Crystal record: Ni6InSn (P4/mmm)

This crystal was built from Ag6InSn (P4/mmm; itself made from Ag3In by substitution) by replacing Ag by Ni.

Method
The geometry is from PBE (GPAW, 600 eV cutoff) under symmetry constraints. Single-point runs followed with all-electron LDA (VWN) (FLEUR). Values from the machine-learned potential MACE-MPA-0 and BLYP (VASP) follow a separate relaxation.

Computing times, on virtual CPUs of a shared server
Method | k-points | One run
PBE (GPAW) | 9×9×5 | 2.7 min on 8 CPUs
BLYP (VASP) | 9×9×5 | not given
LDA (VWN) (FLEUR) | 9×9×5 | not given
MACE-MPA-0 | n/a | under 1 s on 1 CPU
One run is the wall time to compute the 8-atom cell from scratch, at fixed geometry with those k-points, plus any analysis of its bands, orbitals and charges, which differs between methods.

The density of states is a broadened average over interpolated bands, and can be 20% or more from the value at the Fermi level itself. In a related crystal, the density of states at E_F still moved on a denser k-mesh. The spins were started parallel, and another order may lie lower.

Structure
The crystal is tetragonal (P4/mmm). Its primitive cell in extended XYZ format, in Å:
8
Lattice="3.7348 0 0 0 3.7348 0 0 0 7.4654" pbc="T T T"
Ni 1.867 1.867 0
Ni 1.867 0 1.882
Ni 0 1.867 1.882
Ni 1.867 1.867 3.733
Ni 1.867 0 5.583
Ni 0 1.867 5.583
In 0 0 0
Sn 0 0 3.733

Properties
Property | Method and value
Formation energy (eV/atom) | PBE gives −0.117, MACE-MPA-0 gives −0.119, BLYP gives −0.026
Spin moment per atom (μB) | PBE gives 0.10, BLYP gives 0.10, LDA (VWN) gives 0.04
Volume per atom (Å³) | PBE gives 13.02, MACE-MPA-0 gives 12.98, BLYP gives 13.84
Bulk modulus (GPa) | MACE-MPA-0 gives 161
Density of states at E_F (states/eV per atom) | PBE gives 0.92, BLYP gives 0.94, LDA (VWN) gives 1.00

It has no band gap in PBE, and the states at the Fermi level are mainly Ni d.

Stability
At 0 K, MACE-MPA-0 finds no imaginary vibration in a supercell of 32 atoms.